Ru3Co5 (Pmm2)

The starting structure is that of Co (Fm-3m), with 3/8 of the Co replaced by Ru in one ordered arrangement.

The geometry is from LDA (VASP, 450 eV cutoff) under symmetry constraints. Values from the machine-learned potential MACE-MPA-0 follow a separate relaxation.

Computing times, on virtual CPUs of a shared server
Method | k-points | One run
LDA (VASP) | 11×8×8 | 2.4 min on 2 CPUs
revTPSS (VASP) | 11×8×8 | 4.7 min on 6 CPUs
MACE-MPA-0 | n/a | under 1 s on 1 CPU
One run is the wall time to compute the 8-atom cell from scratch, at fixed geometry with those k-points, plus any analysis of its bands, orbitals and charges, which differs between methods.

The density of states is a broadened average over interpolated bands, and can be 20% or more from the value at the Fermi level itself. The properties listed below are for a state with no moment on Co.

The crystal is orthorhombic (Pmm2). Its primitive cell in POSCAR format:
Ru3Co5
1.0
0 3.5191 0
0 0 5.0361
4.9822 0 0
Co Ru
5 3
Direct
0 0.2453 0.0043
0.5 0.5 0.245
0.5 0 0.7567
0 0.7547 0.0043
0.5 0 0.2376
0 0.7555 0.4941
0 0.2445 0.4941
0.5 0.5 0.7638

At 0 K, MACE-MPA-0 finds no imaginary vibration in a supercell of 64 atoms. In LDA it is unstable against its elements.

Property | LDA | MACE-MPA-0
Formation energy (eV/atom) | 0.104 | 0.160
Volume per atom (Å³) | 11.04 | 12.18
Bulk modulus (GPa) | n/a | 229
Density of states at E_F (states/eV per atom) | 1.49 | n/a

It has no band gap in LDA, and the states at the Fermi level are mainly Co d and Ru d. In Quantum ESPRESSO, LDA gives a formation energy of 0.145 eV/atom.